Computed properties of Al4NbGa3 (I4/mmm)

Al4NbGa3 was derived from Ti4NbGa3 (I4/mmm) by replacing Ti by Zr, then replacing Zr by Al.

How was it computed?
The geometry is from r2SCAN (VASP, 500 eV cutoff) under symmetry constraints. Values from the machine-learned potential PET-OMat-S follow a separate relaxation.

Computing times, on virtual CPUs of a shared Intel Xeon server
Method | k-points | One run
r2SCAN (VASP) | 8×8×8 | not given
MS1 (VASP) | 8×8×8 | not given
PET-OMat-S | n/a | under 1 s on 1 CPU
PBEsol+DMFT (w2dynamics) | 8×8×8 | 9.4 min on 8 CPUs
One run is the wall time to compute the 8-atom cell from scratch, at fixed geometry with those k-points, plus any analysis of its bands, orbitals and charges, which differs between methods. DMFT's k-points and times are for primitive cells, which can have fewer atoms, and one run covers its bands and all the iterations of its loop.

A machine-learned potential finds that this structure, once disturbed, distorts and gains at least 92 meV per atom. The density of states is a broadened average over interpolated bands, and can be 20% or more from the value at the Fermi level itself.

Where are the atoms?
The crystal is tetragonal (I4/mmm). Its primitive cell in POSCAR format:
Al4NbGa3
1.0
0 -4.6673 0
-4.6673 0 0
2.3336 -2.3336 -5.9926
Al Ga Nb
4 3 1
Direct
0.626 0.874 0.748
0.374 0.126 0.252
0.126 0.374 0.748
0.874 0.626 0.252
0.5 0.5 0
0.2318 0.7682 0.5364
0.7682 0.2318 0.4636
0 0 0

What does the calculation predict?
Formation energy (eV/atom): r2SCAN gives 0.004, PET-OMat-S gives 0.000
Volume per atom (Å³): r2SCAN gives 16.32, PET-OMat-S gives 17.20
Density of states at E_F (states/eV per atom): r2SCAN gives 0.31

It has no band gap in r2SCAN. Dynamical mean-field theory (PBEsol+DMFT in w2dynamics; U = 3 eV and J = 0.48 eV on Nb d) describes the paramagnet at 600 K. Such results depend on U and J. The paramagnet is a Fermi liquid. It has a mass enhancement of 1.1 and no large unscreened d moment.

What is known of its stability?
At 0 K, PET-OMat-S finds it unstable against strain.